Computed properties of Co2Ni4In2BC (I4/mmm)

This crystal was modelled from IrNi2InB (P4/mmm) by replacing 50% of the B by C in an ordered pattern, then replacing Ir by Co.

Method
We optimised the atoms and lattice with plane-wave r2SCAN in our DFT code, keeping the symmetry. We then ran PBEsol+SOC (VASP) on the result. For comparison we relaxed it with PBEsol (our DFT code).

Computing times, on virtual CPUs of a shared AMD EPYC server
Method | k-points | One run
r2SCAN (our DFT code) | 8×8×8 | 2.3 min on 1 CPU
PBEsol (our DFT code) | 8×8×8 | 91 s on 1 CPU
PBEsol+SOC (VASP) | 8×8×8 | not given
r2SCAN+rVV10 (our DFT code) | 8×8×8 | 82 s on 1 CPU
PBEsol+DMFT (w2dynamics) | 8×8×8 | not given
One run is the wall time to compute the 10-atom cell from scratch, at fixed geometry with those k-points, plus any analysis of its bands, orbitals and charges, which differs between methods. DMFT's k-points and times are for primitive cells, which can have fewer atoms, and one run covers its bands and all the iterations of its loop.

r2SCAN tends to overstate a metal's moments. The formation energy's elemental references include diamond-cubic C. The spins were started parallel, and another order may lie lower.

Structure
The crystal is tetragonal (I4/mmm). Its primitive cell in extended XYZ format, in Å:
10
Lattice="-3.8675 3.8675 0 -3.8675 -3.8675 0 3.8675 0 3.8326" pbc="T T T"
C 0 0 1.916
B -3.868 0 1.916
Ni 0 1.908 1.916
Ni 0 -1.908 1.916
Ni 1.908 0 1.916
Ni -1.908 0 1.916
In -1.934 -1.934 0
In -1.934 1.934 0
Co 0 0 0.039
Co 0 0 3.793

Properties
Property | Method and value
Formation energy (eV/atom) | r2SCAN gives −0.083, PBEsol gives −0.142
Spin moment per atom (μB) | r2SCAN gives 0.24, PBEsol gives 0.11, PBEsol+SOC gives 0.13
Volume per atom (Å³) | r2SCAN gives 11.47, PBEsol gives 11.25
Bulk modulus (GPa) | PBEsol gives 203

It has no band gap in r2SCAN, and the states at the Fermi level are mainly Ni d and Co d. The machine-learned potential SevenNet-l3i5 disagrees on the bulk modulus, giving 148 GPa. SOGGA11 in the program VASP disagrees on the volume per atom, giving 12.33 Å³. The hybrid HISS in our DFT code has no result, as its electronic state failed the program's own checks. Dynamical mean-field theory (PBEsol+DMFT in w2dynamics; U = 7.3 eV and J = 0.88 eV on Co d; U = 8.5 eV and J = 0.93 eV on Ni d) describes the paramagnet at 600 K. Such results depend on U and J. The paramagnet is a Fermi liquid. It has a mass enhancement of 1.5 and no large unscreened d moment.

Stability
At 0 K, r2SCAN finds no imaginary vibration at the zone centre, though the machine-learned potential SevenNet-l3i5 finds it unstable, with imaginary vibration at the zone centre (down to 51i cm⁻¹).